Relaxed structures: Si4Ge3Sn

In Si4Ge3Sn, one Sn atom in 6 was replaced by C, Sb or Pb. All runs used one cell of 48 atoms, in which the atoms and the lattice relaxed.

Pb substituting for Sn in Si4Ge3Sn (C2), 1 in 6, relaxed in PBE0+SOC:
{"group": "C2", "cell": {"a": 17.904, "b": 11.347, "c": 11.336, "beta": 108.23}, "sites": [["Ge", "4c", 0.0007, 0.2509, 0.7511], ["Ge", "4c", 0.001, 0.7521, 0.2522], ["Ge", "4c", 0.0833, 0.1346, 0.4172], ["Ge", "4c", 0.0845, 0.6371, 0.9155], ["Ge", "4c", 0.1658, 0.7513, 0.5817], ["Ge", "4c", 0.1663, 0.2508, 0.0821], ["Ge", "4c", 0.1675, 0.2515, 0.5852], ["Ge", "4c", 0.1679, 0.7522, 0.0853], ["Ge", "4c", 0.2499, 0.6342, 0.7495], ["Pb", "2a", 0, 0.4961, 0], ["Si", "2a", 0, 0.9993, 0], ["Si", "2b", 0, 0.4993, 0.5], ["Si", "4c", 0.079, 0.372, 0.6584], ["Si", "4c", 0.0792, 0.8723, 0.1584], ["Si", "4c", 0.0833, 0.122, 0.9167], ["Si", "4c", 0.0833, 0.6219, 0.4167], ["Si", "4c", 0.0874, 0.8723, 0.6747], ["Si", "4c", 0.0888, 0.3701, 0.1775], ["Si", "4c", 0.1666, 0.9994, 0.8333], ["Si", "4c", 0.1671, 0.4992, 0.3341], ["Si", "4c", 0.2462, 0.372, 0.4924], ["Si", "4c", 0.2462, 0.8726, 0.9918], ["Si", "4c", 0.25, 0.122, 0.7501], ["Sn", "2b", 0, 0.9967, 0.5], ["Sn", "4c", 0.1663, 0.9969, 0.3333], ["Sn", "4c", 0.1665, 0.4968, 0.8329]]}
